Computed properties of CeTi (R-3m)

CeTi was derived from CeHf (R-3m; itself made from Ce by substitution) by replacing Hf by Ti.

PBEsol: plane-wave DFT (VASP), gave the structure
PET-OMat-S: machine-learned potential, relaxed for itself
TPSS: meta-GGA DFT (VASP), relaxed for itself

Computing times, on virtual CPUs of a shared server
Method | k-points | One run
PBEsol (VASP) | 15×15×15 | 3.3 min on 1 CPU
TPSS (VASP) | 15×15×15 | 2 min on 6 CPUs
PET-OMat-S | n/a | under 1 s on 1 CPU
One run is the wall time to compute the 2-atom cell from scratch, at fixed geometry with those k-points, plus any analysis of its bands, orbitals and charges, which differs between methods.

A machine-learned potential finds that this structure, once disturbed, distorts and gains at least 111 meV per atom. The density of states is a broadened average over interpolated bands, and can be 20% or more from the value at the Fermi level itself. The Fermi velocity is from interpolated bands, which at times puts it 10 to 20% too low.

The crystal is trigonal (R-3m). Its primitive cell in POSCAR format:
CeTi
1.0
-1.5159 2.6256 0
1.5159 2.6256 0
-1.5159 -0.8752 -5.1829
Ce Ti
1 1
Direct
0 0 0
0.5 0 0.5

Formation energy (eV/atom): PBEsol gives 0.265, PET-OMat-S gives 0.256, TPSS gives 0.280
Volume per atom (Å³): PBEsol gives 20.63, PET-OMat-S gives 21.97, TPSS gives 21.44
Density of states at E_F (states/eV per atom): PBEsol gives 2.54, TPSS gives 2.56
Mean Fermi velocity (10⁵ m/s): PBEsol gives 2.4, TPSS gives 2.3

It has no band gap in PBEsol, and the states at the Fermi level are mainly Ce f and Ti d.

At 0 K, PET-OMat-S finds almost no stiffness against one strain. In PBEsol it is unstable against its elements.